Relaxed structures: Ti2Sn3S10

A uniaxial stress strained Ti2Sn3S10 along [010]. Positive strain is tensile. Indices refer to the conventional cell of the ordered crystal (C2/m). The atoms and the rest of the lattice relaxed, so that the only stress is the imposed one.

Ti2Sn3S10 (C2/m), +0.75% uniaxial strain along [010], relaxed in PBE+D3(BJ) (VASP):
{"group": "C2/m", "cell": {"a": 21.493, "b": 3.585, "c": 8.535, "beta": 106.05}, "sites": [["S", "4i", 0.0157, 0, 0.71], ["S", "4i", 0.0882, 0.5, 0.0867], ["S", "4i", 0.1198, 0.5, 0.5026], ["S", "4i", 0.1906, 0, 0.8653], ["S", "4i", 0.2206, 0, 0.3215], ["Sn", "2a", 0, 0, 0], ["Sn", "4i", 0.1041, 0.5, 0.797], ["Ti", "4i", 0.1985, 0, 0.573]]}

Ti2Sn3S10 (C2/m), +1.5% uniaxial strain along [010], relaxed in PBE+D3(BJ) (VASP):
{"group": "C2/m", "cell": {"a": 21.429, "b": 3.612, "c": 8.527, "beta": 106.1}, "sites": [["S", "4i", 0.0157, 0, 0.7102], ["S", "4i", 0.0883, 0.5, 0.0866], ["S", "4i", 0.1199, 0.5, 0.5028], ["S", "4i", 0.1908, 0, 0.8653], ["S", "4i", 0.2205, 0, 0.3217], ["Sn", "2a", 0, 0, 0], ["Sn", "4i", 0.1042, 0.5, 0.797], ["Ti", "4i", 0.1985, 0, 0.5732]]}

Ti2Sn3S10 (C2/m), +2.25% uniaxial strain along [010], relaxed in PBE+D3(BJ) (VASP):
{"group": "C2/m", "cell": {"a": 21.366, "b": 3.638, "c": 8.519, "beta": 106.15}, "sites": [["S", "4i", 0.0157, 0, 0.7103], ["S", "4i", 0.0883, 0.5, 0.0864], ["S", "4i", 0.12, 0.5, 0.503], ["S", "4i", 0.1909, 0, 0.8653], ["S", "4i", 0.2204, 0, 0.3217], ["Sn", "2a", 0, 0, 0], ["Sn", "4i", 0.1043, 0.5, 0.7968], ["Ti", "4i", 0.1985, 0, 0.5733]]}

Ti2Sn3S10 (C2/m), +2.25% uniaxial strain along [010], other dimensions held, relaxed in PBE+D3(BJ) (VASP):
{"group": "C2/m", "cell": {"a": 21.557, "b": 3.638, "c": 8.541, "beta": 106.0}, "sites": [["S", "4i", 0.0163, 0, 0.7109], ["S", "4i", 0.0876, 0.5, 0.0857], ["S", "4i", 0.1206, 0.5, 0.5036], ["S", "4i", 0.19, 0, 0.8643], ["S", "4i", 0.2211, 0, 0.3225], ["Sn", "2a", 0, 0, 0], ["Sn", "4i", 0.1042, 0.5, 0.797], ["Ti", "4i", 0.1985, 0, 0.5727]]}
